Relaxed structures: Ca3SnO

Shear strain was applied to Ca3SnO between [001] and [110]. The strain is the decrease of the right angle between them, in hundredths of a radian. Only the atoms relaxed in the strained cells.

Ca3SnO (Pm-3m), +1.2% shear strain between [001] and [110], relaxed in PBEsol (Quantum ESPRESSO):
{"group": "C2/m", "cell": {"a": 6.75, "b": 6.75, "c": 4.773, "beta": 90.69}, "sites": [["Ca", "2b", 0, 0.5, 0], ["Ca", "4f", 0.25, 0.25, 0.5], ["O", "2d", 0, 0.5, 0.5], ["Sn", "2a", 0, 0, 0]]}

Ca3SnO (Pm-3m), +2.4% shear strain between [001] and [110], relaxed in PBEsol (Quantum ESPRESSO):
{"group": "C2/m", "cell": {"a": 6.75, "b": 6.75, "c": 4.773, "beta": 91.38}, "sites": [["Ca", "2b", 0, 0.5, 0], ["Ca", "4f", 0.25, 0.25, 0.5], ["O", "2d", 0, 0.5, 0.5], ["Sn", "2a", 0, 0, 0]]}

Ca3SnO (Pm-3m), +3.6% shear strain between [001] and [110], relaxed in PBEsol (Quantum ESPRESSO):
{"group": "C2/m", "cell": {"a": 6.751, "b": 6.75, "c": 4.773, "beta": 92.06}, "sites": [["Ca", "2b", 0, 0.5, 0], ["Ca", "4f", 0.25, 0.25, 0.5], ["O", "2d", 0, 0.5, 0.5], ["Sn", "2a", 0, 0, 0]]}
